Relaxed structures: ScAlTa2O8

In ScAlTa2O8, one Ta atom in 6 (site 2 of 2) was replaced by Nb or W. All runs used one cell of 36 atoms, in which the atoms and the lattice relaxed.

ScAlTa2O8 (Imm2), relaxed in PBEsol (GPAW):
{"group": "Imm2", "cell": {"a": 6.597, "b": 6.622, "c": 6.095}, "sites": [["Al", "2b", 0, 0.5, 0.5014], ["O", "4c", 0.1993, 0, 0.4903], ["O", "4c", 0.2054, 0, 0.0151], ["O", "4d", 0, 0.3074, 0.2572], ["O", "4d", 0, 0.311, 0.7477], ["Sc", "2a", 0, 0, 0.7496], ["Ta", "2a", 0, 0, 0.2396], ["Ta", "2b", 0, 0.5, 0.989]]}

Nb substituting for Ta (site 2 of 2) in ScAlTa2O8 (Imm2), 1 in 6, relaxed in PBEsol (GPAW):
36
Lattice="-6.5935 0 0 0 -6.6188 0 -3.2967 -3.3094 9.1409" pbc="T T T"
Nb -6.593 -3.309 0.08
O -4.614 -3.309 0.06
O -1.979 -3.309 0.06
Sc -6.593 -6.619 1.522
O -3.297 -5.344 1.48
O -6.593 -4.552 1.527
O -6.593 -2.066 1.527
O -3.297 -1.275 1.48
Ta -3.297 -3.309 1.583
Al -6.593 -3.309 3.047
O -4.654 -3.309 2.953
O -1.939 -3.309 2.953
O -5.28 -6.619 3.101
Ta -3.297 -6.619 3.118
O -1.313 -6.619 3.101
O -6.593 -4.584 4.525
O -6.593 -2.034 4.525
O -3.297 -7.87 4.585
Ta -6.593 -6.619 4.635
O -3.297 -5.368 4.585
Sc -3.297 -3.309 4.571
O -7.947 -6.619 6.002
O -5.24 -6.619 6.002
Al -3.297 -6.619 6.097
O -8.575 -3.309 6.151
Ta -6.593 -3.309 6.164
O -4.612 -3.309 6.151
O -6.593 -8.677 7.633
O -3.297 -7.895 7.572
Sc -6.593 -6.619 7.622
O -3.297 -5.343 7.572
O -6.593 -4.561 7.633
Ta -3.297 -3.309 7.681
O -8.536 -3.309 9.052
Al -6.593 -3.309 9.136
O -4.651 -3.309 9.052

W substituting for Ta (site 2 of 2) in ScAlTa2O8 (Imm2), 1 in 6, spin-polarized, relaxed in PBEsol (GPAW):
36
Lattice="-6.5834 0 0 0 -6.5922 0 -3.2917 -3.2961 9.1639" pbc="T T T"
W -6.583 -3.296 0.057
O -4.649 -3.296 0.052
O -1.935 -3.296 0.052
Sc -6.583 -6.592 1.523
O -3.292 -5.316 1.47
O -3.292 -1.276 1.47
O -6.583 -4.517 1.563
Ta -3.292 -3.296 1.608
O -6.583 -2.075 1.563
Al -6.583 -3.296 3.043
O -4.631 -3.296 2.966
O -1.952 -3.296 2.966
O -5.27 -6.592 3.107
Ta -3.292 -6.592 3.124
O -1.313 -6.592 3.107
O -6.583 -4.564 4.54
O -6.583 -2.028 4.54
O -3.292 -7.838 4.591
Ta -6.583 -6.592 4.642
O -3.292 -5.346 4.591
Sc -3.292 -3.296 4.597
O -7.929 -6.592 6.016
O -5.238 -6.592 6.016
Al -3.292 -6.592 6.106
O -8.562 -3.296 6.176
Ta -6.583 -3.296 6.176
O -4.604 -3.296 6.176
O -3.292 -7.849 7.577
Sc -6.583 -6.592 7.627
O -3.292 -5.336 7.577
O -6.583 -8.639 7.655
O -6.583 -4.545 7.655
Ta -3.292 -3.296 7.716
O -8.518 -3.296 9.075
O -4.649 -3.296 9.075
Al -6.583 -3.296 9.152
